Crystal record: NaSnHBr2 (P4/mmm)

NaSnHBr2 was derived from CsPbClBr2 (P4/mmm; itself made from CsPbBr3 by substitution) by replacing Pb by Sn, then replacing Cs by Na, then replacing Cl by H.

How was it computed?
We optimised the atoms and lattice with plane-wave PBE in VASP, keeping the symmetry. For comparison we relaxed it with the machine-learned potential PET-MAD-S 1.6.

Computing times, on virtual CPUs of a shared server
Method | k-points | One run
PBE (VASP) | 6×6×7 | 2.3 min on 1 CPU
PET-MAD-S 1.6 | n/a | under 1 s on 1 CPU
One run is the wall time to compute the 5-atom cell from scratch, at fixed geometry with those k-points, plus any analysis of its bands, orbitals and charges, which differs between methods.

The cell's proportions changed by 36% as it relaxed. A machine-learned potential finds that this structure, once disturbed, distorts and gains at least 114 meV per atom. The density of states is a broadened average over interpolated bands, and can be 20% or more from the value at the Fermi level itself. The formation energy's elemental references include the Br2 molecule.

Where are the atoms?
data_NaSnHBr2
_symmetry_space_group_name_H-M 'P4/mmm'
_symmetry_Int_Tables_number 123
_cell_length_a 5.897
_cell_length_b 5.897
_cell_length_c 4.067
_cell_angle_alpha 90
_cell_angle_beta 90
_cell_angle_gamma 90
loop_
_atom_site_label
_atom_site_fract_x
_atom_site_fract_y
_atom_site_fract_z
H1 0.5 0.5 0
Br1 0 0.5 0.5
Na1 0 0 0
Sn1 0.5 0.5 0.5

What does the calculation predict?
Property | Method and value
Formation energy (eV/atom) | PBE gives −0.636, PET-MAD-S 1.6 gives −0.722
Volume per atom (Å³) | PBE gives 28.28, PET-MAD-S 1.6 gives 27.21
Density of states at E_F (states/eV per atom) | PBE gives 0.17

It has no band gap in PBE.

What is known of its stability?
At 0 K, local-orbital PBEsol in the program SIESTA finds it unstable, with imaginary vibration at the zone centre (down to 63i cm⁻¹).